Relaxed structures: PbSe

One point defect at a time was put into PbSe: Pb vacancy; Se-on-Pb antisite; O interstitial. The perfect cell has 32 atoms. Its lattice was held, and the atoms relaxed.

PbSe (Fm-3m), relaxed in PBE (VASP):
{"group": "Fm-3m", "cell": {"a": 6.217}, "sites": [["Pb", "4b", 0, 0, 0.5], ["Se", "4a", 0, 0, 0]]}

PbSe (Fm-3m), relaxed in PBEsol (CP2K):
{"group": "Fm-3m", "cell": {"a": 6.159}, "sites": [["Pb", "4b", 0, 0, 0.5], ["Se", "4a", 0, 0, 0]]}

A neutral Pb vacancy in PbSe (Fm-3m), 32-atom cell, spin-polarized, relaxed in PBE (VASP):
{"group": "Im-3m", "cell": {"a": 12.434}, "sites": [["Pb", "6b", 0, 0, 0.5], ["Pb", "24h", 0, 0.2462, 0.2462], ["Se", "8c", 0.25, 0.25, 0.25], ["Se", "12d", 0, 0.25, 0.5], ["Se", "12e", 0, 0, 0.257]]}

A neutral Se-on-Pb antisite in PbSe (Fm-3m), 32-atom cell, spin-polarized, relaxed in PBE (VASP):
{"group": "Im-3m", "cell": {"a": 12.434}, "sites": [["Pb", "6b", 0, 0, 0.5], ["Pb", "24h", 0, 0.2494, 0.2494], ["Se", "2a", 0, 0, 0], ["Se", "8c", 0.25, 0.25, 0.25], ["Se", "12d", 0, 0.25, 0.5], ["Se", "12e", 0, 0, 0.2456]]}

A neutral O interstitial in PbSe (Fm-3m), 32-atom cell, relaxed in PBE (VASP):
{"group": "R3m", "cell": {"a": 17.584, "c": 10.768}, "sites": [["O", "3a", 0, 0, 0.113], ["Pb", "3a", 0, 0, 0.5058], ["Pb", "9b", 0.0022, 0.5011, 0.5065], ["Pb", "9b", 0.0803, 0.1606, 0.1722], ["Pb", "9b", 0.1813, 0.0907, 0.8295], ["Pb", "18c", 0.0006, 0.2501, 0.5032], ["Se", "3a", 0, 0, 0.9412], ["Se", "9b", 0.0068, 0.5034, 0.9928], ["Se", "9b", 0.0833, 0.1666, 0.661], ["Se", "9b", 0.1698, 0.0849, 0.3332], ["Se", "18c", 0.0845, 0.4159, 0.6634]]}

A neutral O interstitial in PbSe (Fm-3m), 32-atom cell, relaxed in PBEsol (CP2K):
{"group": "R3m", "cell": {"a": 17.42, "c": 10.667}, "sites": [["O", "3a", 0, 0, 0.1153], ["Pb", "3a", 0, 0, 0.5033], ["Pb", "9b", 0.0022, 0.5011, 0.5051], ["Pb", "9b", 0.0806, 0.1613, 0.17], ["Pb", "9b", 0.1808, 0.0904, 0.8279], ["Pb", "18c", 0.0004, 0.2501, 0.5017], ["Se", "3a", 0, 0, 0.9411], ["Se", "9b", 0.0069, 0.5034, 0.9926], ["Se", "9b", 0.0832, 0.1664, 0.6636], ["Se", "9b", 0.1693, 0.0846, 0.3349], ["Se", "18c", 0.0845, 0.4156, 0.6656]]}
